Ca2NiSbO6 (Fm-3m)

Ca2NiSbO6 was built from Ba2NiSbO6 (Fm-3m) by replacing Ba by Ca.

r2SCAN: meta-GGA DFT (our DFT code), gave the structure
HSE06: hybrid DFT (our DFT code), relaxed for itself
PBEsol: plane-wave DFT (our DFT code), relaxed for itself

Computing times, on virtual CPUs of a shared AMD EPYC server
Method | k-points | One run
r2SCAN (our DFT code) | 7×7×7 | 20 s on 1 CPU
r2SCAN (VASP) | 7×7×7 | not given
PBEsol (our DFT code) | 7×7×7 | 16 s on 1 CPU
TM (VASP) | 7×7×7 | not given
HSE06 (our DFT code) | 7×7×7 | 29 s on 6 CPUs
HSE12 (our DFT code) | 7×7×7 | 26 s on 6 CPUs
PBEsol+DMFT (w2dynamics) | 12×12×12 | not given
One run is the wall time to compute the 10-atom cell from scratch, at fixed geometry with those k-points, plus any analysis of its bands, orbitals and charges, which differs between methods. DMFT's k-points and times are for primitive cells, which can have fewer atoms, and one run covers its bands and all the iterations of its loop.

A machine-learned potential finds that this structure, once disturbed, distorts and gains at least 115 meV per atom. The properties listed below are for a state with no moment on Ni. HSE06 tends to make a metal's bands too wide and its moments too large, so a GGA is often nearer to measurement. The density of states is a broadened average over interpolated bands, and can be 20% or more from the value at the Fermi level itself. A review of the runs doubts the density of states from PBEsol (our DFT code) and BLYP (Quantum ESPRESSO), as the average over energy may be far from the value at the Fermi level itself, and can even change the other way.

data_Ca2NiSbO6
_symmetry_space_group_name_H-M 'Fm-3m'
_symmetry_Int_Tables_number 225
_cell_length_a 7.695
_cell_length_b 7.695
_cell_length_c 7.695
_cell_angle_alpha 90
_cell_angle_beta 90
_cell_angle_gamma 90
loop_
_atom_site_label
_atom_site_fract_x
_atom_site_fract_y
_atom_site_fract_z
O1 0 0 0.2459
Ni1 0 0 0
Sb1 0 0 0.5
Ca1 0.25 0.25 0.25

At 0 K, r2SCAN finds it unstable, with imaginary vibration at the zone centre (down to 214i cm⁻¹).

Property | Method and value
Formation energy (eV/atom) | r2SCAN gives −2.057, HSE06 gives −1.843, PBEsol gives −1.887
Volume per atom (Å³) | r2SCAN gives 11.39, HSE06 gives 11.35, PBEsol gives 11.37
Bulk modulus (GPa) | HSE06 gives 178, PBEsol gives 170
Density of states within 0.4 eV of E_F (states/eV per atom) | r2SCAN gives 0.15, HSE06 gives 0.12, PBEsol gives 0.16
Shear modulus (GPa) | PBEsol gives 72

It has no band gap in r2SCAN, and the states at the Fermi level are mainly Ni d and O p. It has none in HSE06 or HSE12 either. BLYP in the program Quantum ESPRESSO disagrees on the volume per atom, giving 12.27 Å³. Dynamical mean-field theory (PBEsol+DMFT in w2dynamics; U = 8.9 eV and J = 0.93 eV on Ni d; a static U of 8 eV on O p and 2 eV on Sb p) describes the paramagnet at 600 K. Such results depend on U and J, and some true Mott insulators stay metals. The paramagnet is a Fermi liquid. It has a mass enhancement of 2.2 and no large unscreened d moment.